Relaxed structures: ZrSn3S8

In ZrSn3S8, one Sn atom in 9 (site 1 of 3) was replaced by Al, Nb or In. All runs used one cell of 36 atoms, in which the atoms and the lattice relaxed.

ZrSn3S8 (P3m1), relaxed in rVV10:
{"group": "P3m1", "cell": {"a": 3.729, "c": 23.515}, "sites": [["S", "1a", 0, 0, 0.3759], ["S", "1a", 0, 0, 0.8754], ["S", "1b", "1/3", "2/3", 0.1249], ["S", "1b", "1/3", "2/3", 0.6258], ["S", "1c", "2/3", "1/3", 0.0019], ["S", "1c", "2/3", "1/3", 0.2489], ["S", "1c", "2/3", "1/3", 0.4987], ["S", "1c", "2/3", "1/3", 0.7484], ["Sn", "1a", 0, 0, 0.5623], ["Sn", "1b", "1/3", "2/3", 0.3125], ["Sn", "1b", "1/3", "2/3", 0.812], ["Zr", "1a", 0, 0, 0.0634]]}

Al substituting for Sn (site 1 of 3) in ZrSn3S8 (P3m1), 1 in 9, relaxed in r2SCAN+D3(BJ):
{"group": "P31m", "cell": {"a": 6.332, "c": 23.18}, "sites": [["Al", "1a", 0, 0, 0.3126], ["S", "1a", 0, 0, 0.131], ["S", "1a", 0, 0, 0.6196], ["S", "2b", "1/3", "2/3", 0.1311], ["S", "2b", "1/3", "2/3", 0.6196], ["S", "3c", 0, 0.3194, 0.3719], ["S", "3c", 0, 0.3333, 0.8754], ["S", "3c", 0, 0.6666, 0.4934], ["S", "3c", 0, 0.6667, 0.7493], ["S", "3c", 0, 0.6668, 0.0063], ["S", "3c", 0, 0.681, 0.2529], ["Sn", "1a", 0, 0, 0.8123], ["Sn", "2b", "1/3", "2/3", 0.3125], ["Sn", "2b", "1/3", "2/3", 0.8124], ["Sn", "3c", 0, 0.3333, 0.5564], ["Zr", "3c", 0, 0.3336, 0.0688]]}

Al substituting for Sn (site 1 of 3) in ZrSn3S8 (P3m1), 1 in 9, relaxed in rVV10:
{"group": "P31m", "cell": {"a": 6.444, "c": 23.026}, "sites": [["Al", "1a", 0, 0, 0.3135], ["S", "1a", 0, 0, 0.1303], ["S", "1a", 0, 0, 0.6225], ["S", "2b", "1/3", "2/3", 0.1305], ["S", "2b", "1/3", "2/3", 0.6225], ["S", "3c", 0, 0.3174, 0.3743], ["S", "3c", 0, 0.3333, 0.8767], ["S", "3c", 0, 0.6666, 0.4923], ["S", "3c", 0, 0.6666, 0.7467], ["S", "3c", 0, 0.6668, 0.0045], ["S", "3c", 0, 0.6832, 0.2523], ["Sn", "1a", 0, 0, 0.8118], ["Sn", "2b", "1/3", "2/3", 0.3133], ["Sn", "2b", "1/3", "2/3", 0.8118], ["Sn", "3c", 0, 0.3333, 0.5574], ["Zr", "3c", 0, 0.3337, 0.0677]]}

Nb substituting for Sn (site 1 of 3) in ZrSn3S8 (P3m1), 1 in 9, spin-polarized, relaxed in r2SCAN+D3(BJ):
{"group": "P31m", "cell": {"a": 6.346, "c": 23.708}, "sites": [["Nb", "1a", 0, 0, 0.2983], ["S", "1a", 0, 0, 0.1252], ["S", "1a", 0, 0, 0.6231], ["S", "2b", "1/3", "2/3", 0.1256], ["S", "2b", "1/3", "2/3", 0.6232], ["S", "3c", 0, 0.308, 0.3712], ["S", "3c", 0, 0.3333, 0.8742], ["S", "3c", 0, 0.6663, 0.5], ["S", "3c", 0, 0.6666, 0.0036], ["S", "3c", 0, 0.6667, 0.751], ["S", "3c", 0, 0.6689, 0.2513], ["Sn", "1a", 0, 0, 0.8126], ["Sn", "2b", "1/3", "2/3", 0.3177], ["Sn", "2b", "1/3", "2/3", 0.8126], ["Sn", "3c", 0, 0.3335, 0.5616], ["Zr", "3c", 0, 0.3335, 0.0645]]}

Nb substituting for Sn (site 1 of 3) in ZrSn3S8 (P3m1), 1 in 9, spin-polarized, relaxed in rVV10:
{"group": "P31m", "cell": {"a": 6.46, "c": 23.486}, "sites": [["Nb", "1a", 0, 0, 0.2961], ["S", "1a", 0, 0, 0.1249], ["S", "1a", 0, 0, 0.6256], ["S", "2b", "1/3", "2/3", 0.1257], ["S", "2b", "1/3", "2/3", 0.6259], ["S", "3c", 0, 0.3009, 0.3735], ["S", "3c", 0, 0.3334, 0.8757], ["S", "3c", 0, 0.6658, 0.4986], ["S", "3c", 0, 0.6665, 0.0023], ["S", "3c", 0, 0.6667, 0.7485], ["S", "3c", 0, 0.6717, 0.2499], ["Sn", "1a", 0, 0, 0.8122], ["Sn", "2b", "1/3", "2/3", 0.3202], ["Sn", "2b", "1/3", "2/3", 0.8121], ["Sn", "3c", 0, 0.3336, 0.5622], ["Zr", "3c", 0, 0.3336, 0.0638]]}

In substituting for Sn (site 1 of 3) in ZrSn3S8 (P3m1), 1 in 9, spin-polarized, relaxed in r2SCAN+D3(BJ):
{"group": "P31m", "cell": {"a": 6.349, "c": 23.618}, "sites": [["In", "1a", 0, 0, 0.3113], ["S", "1a", 0, 0, 0.1255], ["S", "1a", 0, 0, 0.6233], ["S", "2b", "1/3", "2/3", 0.1255], ["S", "2b", "1/3", "2/3", 0.6232], ["S", "3c", 0, 0.3333, 0.8745], ["S", "3c", 0, 0.3398, 0.3738], ["S", "3c", 0, 0.6597, 0.249], ["S", "3c", 0, 0.6666, 0.0034], ["S", "3c", 0, 0.6667, 0.7509], ["S", "3c", 0, 0.6668, 0.4996], ["Sn", "1a", 0, 0, 0.8127], ["Sn", "2b", "1/3", "2/3", 0.3115], ["Sn", "2b", "1/3", "2/3", 0.8127], ["Sn", "3c", 0, 0.3333, 0.5613], ["Zr", "3c", 0, 0.3332, 0.0646]]}

In substituting for Sn (site 1 of 3) in ZrSn3S8 (P3m1), 1 in 9, spin-polarized, relaxed in rVV10:
{"group": "P31m", "cell": {"a": 6.473, "c": 23.264}, "sites": [["In", "1a", 0, 0, 0.3124], ["S", "1a", 0, 0, 0.1263], ["S", "1a", 0, 0, 0.6252], ["S", "2b", "1/3", "2/3", 0.1263], ["S", "2b", "1/3", "2/3", 0.625], ["S", "3c", 0, 0.3333, 0.876], ["S", "3c", 0, 0.3387, 0.3771], ["S", "3c", 0, 0.6595, 0.2484], ["S", "3c", 0, 0.6666, 0.0023], ["S", "3c", 0, 0.6667, 0.7478], ["S", "3c", 0, 0.6669, 0.4968], ["Sn", "1a", 0, 0, 0.812], ["Sn", "2b", "1/3", "2/3", 0.313], ["Sn", "2b", "1/3", "2/3", 0.812], ["Sn", "3c", 0, 0.3332, 0.5609], ["Zr", "3c", 0, 0.3332, 0.0645]]}
